Crystal record: CaMg2BN3 (I4/mmm)

CaMg2BN3 was derived from Mg3BN3 (Pmmm) by replacing 33.3% of the Mg by Zn in an ordered pattern, then replacing Zn by Ca.

The geometry is from PBEsol (VASP, 520 eV cutoff) under symmetry constraints. Single-point runs followed with the hybrid HSE06 (VASP). Values from the machine-learned potential PET-OMAD-S follow a separate relaxation.

Computing times, on virtual CPUs of a shared Intel Xeon server
Method | k-points | One run
PBEsol (VASP) | 8×8×8 | 3.5 min on 1 CPU
r2SCAN (VASP) | 8×8×8 | 3 min on 6 CPUs
HSE06 (VASP) | 8×8×8 | 35 min on 16 CPUs
PET-OMAD-S | n/a | under 1 s on 1 CPU
One run is the wall time to compute the 14-atom cell from scratch, at fixed geometry with those k-points, plus any analysis of its bands, orbitals and charges, which differs between methods. HSE06 (VASP) takes its exact exchange from every second k-point along each axis.

Property | Method and value
Band gap (eV) | PBEsol gives 0.49, HSE06 gives 1.41
Formation energy (eV/atom) | PBEsol gives −0.935, PET-OMAD-S gives −0.940
Volume per atom (Å³) | PBEsol gives 12.03, PET-OMAD-S gives 12.03
Bulk modulus (GPa) | PBEsol gives 103, PET-OMAD-S gives 103
Harmonic-mean electron mass (m_e) | PBEsol gives 0.268
Harmonic-mean hole mass (m_e) | PBEsol gives 0.88

In PBEsol the gap is indirect; the valence edge is mainly N p; the conduction edge is mainly N s and Mg s. Local-orbital LDA in the program SIESTA disagrees on the formation energy, giving −1.317 eV/atom.

At 0 K, PET-OMAD-S finds it unstable, with imaginary vibration in a supercell of 56 atoms (down to 122i cm⁻¹).

The crystal is tetragonal (I4/mmm). Its primitive cell in extended XYZ format, in Å:
14
Lattice="-3.2324 3.2324 0 -3.2324 -3.2324 0 3.2324 0 8.0627" pbc="T T T"
B 0 0 4.031
B -3.232 0 4.031
N -1.616 -1.616 0
N -1.616 1.616 0
N 0 0 2.684
N -3.232 0 2.684
N 0 0 5.379
N -3.232 0 5.379
Mg 0 0 0
Mg -3.232 0 0
Mg -1.616 1.616 2.058
Mg -1.616 -1.616 6.004
Ca -1.616 -1.616 2.212
Ca -1.616 1.616 5.85

Ca has 5 N at 2.21 to 2.33 Å.